Relaxed structures: CdZn3S2Te2

Biaxial strain was applied to CdZn3S2Te2 in the (010) plane. Positive strain is tensile. Indices refer to the conventional cell of the ordered crystal (Cmm2). On the tetragonal axes of the simpler crystal in which Zn and Cd aren't told apart, (010) is of the type {100}. The atoms and the rest of the lattice relaxed, so that the only stress is the imposed one.

CdZn3S2Te2 (Cmm2), relaxed in PBE+D3 (SIESTA):
{"group": "Cmm2", "cell": {"a": 8.339, "b": 8.423, "c": 5.875}, "sites": [["Cd", "2a", 0, 0, 0.9672], ["S", "4e", 0, 0.2617, 0.7416], ["Te", "4d", 0.2411, 0.5, 0.2611], ["Zn", "2b", 0, 0.5, 0.9645], ["Zn", "4c", 0.25, 0.25, 0.5314]]}

CdZn3S2Te2 (Cmm2), -2% biaxial strain in the (010) plane, relaxed in r2SCAN (VASP):
{"group": "Cmm2", "cell": {"a": 8.115, "b": 8.511, "c": 5.715}, "sites": [["Cd", "2a", 0, 0, 0.9549], ["S", "4e", 0, 0.2653, 0.7439], ["Te", "4d", 0.2432, 0.5, 0.2663], ["Zn", "2b", 0, 0.5, 0.9686], ["Zn", "4c", 0.25, 0.25, 0.5281]]}

CdZn3S2Te2 (Cmm2), -2% biaxial strain in the (010) plane, relaxed in PBEsol (VASP):
{"group": "Cmm2", "cell": {"a": 8.053, "b": 8.448, "c": 5.683}, "sites": [["Cd", "2a", 0, 0, 0.9551], ["S", "4e", 0, 0.2647, 0.744], ["Te", "4d", 0.2432, 0.5, 0.2662], ["Zn", "2b", 0, 0.5, 0.9683], ["Zn", "4c", 0.25, 0.25, 0.5282]]}

CdZn3S2Te2 (Cmm2), -2% biaxial strain in the (010) plane, relaxed in PBE+D3 (SIESTA):
{"group": "Cmm2", "cell": {"a": 8.172, "b": 8.577, "c": 5.757}, "sites": [["Cd", "2a", 0, 0, 0.9538], ["S", "4e", 0, 0.2638, 0.7454], ["Te", "4d", 0.2444, 0.5, 0.2653], ["Zn", "2b", 0, 0.5, 0.9673], ["Zn", "4c", 0.25, 0.25, 0.5288]]}

CdZn3S2Te2 (Cmm2), -1% biaxial strain in the (010) plane, relaxed in r2SCAN (VASP):
{"group": "Cmm2", "cell": {"a": 8.197, "b": 8.439, "c": 5.774}, "sites": [["Cd", "2a", 0, 0, 0.9604], ["S", "4e", 0, 0.2645, 0.742], ["Te", "4d", 0.2421, 0.5, 0.2642], ["Zn", "2b", 0, 0.5, 0.9681], ["Zn", "4c", 0.25, 0.25, 0.5296]]}

CdZn3S2Te2 (Cmm2), -1% biaxial strain in the (010) plane, relaxed in PBEsol (VASP):
{"group": "Cmm2", "cell": {"a": 8.135, "b": 8.376, "c": 5.741}, "sites": [["Cd", "2a", 0, 0, 0.9606], ["S", "4e", 0, 0.264, 0.7422], ["Te", "4d", 0.242, 0.5, 0.2642], ["Zn", "2b", 0, 0.5, 0.9683], ["Zn", "4c", 0.25, 0.25, 0.5292]]}

CdZn3S2Te2 (Cmm2), -1% biaxial strain in the (010) plane, relaxed in PBE+D3 (SIESTA):
{"group": "Cmm2", "cell": {"a": 8.255, "b": 8.499, "c": 5.816}, "sites": [["Cd", "2a", 0, 0, 0.9617], ["S", "4e", 0, 0.2625, 0.7434], ["Te", "4d", 0.2424, 0.5, 0.2631], ["Zn", "2b", 0, 0.5, 0.9653], ["Zn", "4c", 0.25, 0.25, 0.53]]}

CdZn3S2Te2 (Cmm2), +1% biaxial strain in the (010) plane, relaxed in r2SCAN (VASP):
{"group": "Cmm2", "cell": {"a": 8.313, "b": 8.363, "c": 5.89}, "sites": [["Cd", "2a", 0, 0, 0.0301], ["S", "4d", 0.2368, 0.5, 0.2607], ["Te", "4e", 0, 0.2596, 0.739], ["Zn", "2b", 0, 0.5, 0.0316], ["Zn", "4c", 0.25, 0.25, 0.4695]]}

CdZn3S2Te2 (Cmm2), +1% biaxial strain in the (010) plane, relaxed in PBEsol (VASP):
{"group": "Cmm2", "cell": {"a": 8.244, "b": 8.299, "c": 5.857}, "sites": [["Cd", "2a", 0, 0, 0.0297], ["S", "4d", 0.2373, 0.5, 0.2608], ["Te", "4e", 0, 0.2598, 0.7394], ["Zn", "2b", 0, 0.5, 0.0317], ["Zn", "4c", 0.25, 0.25, 0.4691]]}

CdZn3S2Te2 (Cmm2), +1% biaxial strain in the (010) plane, relaxed in PBE+D3 (SIESTA):
{"group": "Cmm2", "cell": {"a": 8.354, "b": 8.422, "c": 5.933}, "sites": [["Cd", "2a", 0, 0, 0.026], ["S", "4d", 0.2396, 0.5, 0.26], ["Te", "4e", 0, 0.2606, 0.7407], ["Zn", "2b", 0, 0.5, 0.0376], ["Zn", "4c", 0.25, 0.25, 0.4675]]}

CdZn3S2Te2 (Cmm2), +2% biaxial strain in the (010) plane, relaxed in r2SCAN (VASP):
{"group": "Cmm2", "cell": {"a": 8.255, "b": 8.446, "c": 5.949}, "sites": [["Cd", "2a", 0, 0, 0.0252], ["S", "4d", 0.2376, 0.5, 0.2618], ["Te", "4e", 0, 0.2606, 0.7404], ["Zn", "2b", 0, 0.5, 0.0328], ["Zn", "4c", 0.25, 0.25, 0.4688]]}

CdZn3S2Te2 (Cmm2), +2% biaxial strain in the (010) plane, relaxed in PBEsol (VASP):
{"group": "Cmm2", "cell": {"a": 8.185, "b": 8.382, "c": 5.915}, "sites": [["Cd", "2a", 0, 0, 0.0254], ["S", "4d", 0.238, 0.5, 0.262], ["Te", "4e", 0, 0.2606, 0.741], ["Zn", "2b", 0, 0.5, 0.0321], ["Zn", "4c", 0.25, 0.25, 0.4683]]}

CdZn3S2Te2 (Cmm2), +2% biaxial strain in the (010) plane, relaxed in PBE+D3 (SIESTA):
{"group": "Cmm2", "cell": {"a": 8.293, "b": 8.505, "c": 5.992}, "sites": [["Cd", "2a", 0, 0, 0.0242], ["S", "4d", 0.2397, 0.5, 0.2614], ["Te", "4e", 0, 0.2605, 0.7423], ["Zn", "2b", 0, 0.5, 0.0359], ["Zn", "4c", 0.25, 0.25, 0.4663]]}

CdZn3S2Te2 (Cmm2), +2% biaxial strain in the (010) plane, other dimensions held, relaxed in r2SCAN (VASP):
{"group": "Cmm2", "cell": {"a": 8.372, "b": 8.446, "c": 5.949}, "sites": [["Cd", "2a", 0, 0, 0.0276], ["S", "4d", 0.2373, 0.5, 0.2604], ["Te", "4e", 0, 0.26, 0.7391], ["Zn", "2b", 0, 0.5, 0.0327], ["Zn", "4c", 0.25, 0.25, 0.4703]]}

CdZn3S2Te2 (Cmm2), +2% biaxial strain in the (010) plane, other dimensions held, relaxed in PBEsol (VASP):
{"group": "Cmm2", "cell": {"a": 8.308, "b": 8.382, "c": 5.915}, "sites": [["Cd", "2a", 0, 0, 0.0278], ["S", "4d", 0.2377, 0.5, 0.2606], ["Te", "4e", 0, 0.2601, 0.7396], ["Zn", "2b", 0, 0.5, 0.0325], ["Zn", "4c", 0.25, 0.25, 0.4696]]}

CdZn3S2Te2 (Cmm2), +2% biaxial strain in the (010) plane, other dimensions held, relaxed in PBE+D3 (SIESTA):
{"group": "Cmm2", "cell": {"a": 8.423, "b": 8.505, "c": 5.992}, "sites": [["Cd", "2a", 0, 0, 0.0282], ["S", "4d", 0.239, 0.5, 0.26], ["Te", "4e", 0, 0.2594, 0.7408], ["Zn", "2b", 0, 0.5, 0.0348], ["Zn", "4c", 0.25, 0.25, 0.4677]]}
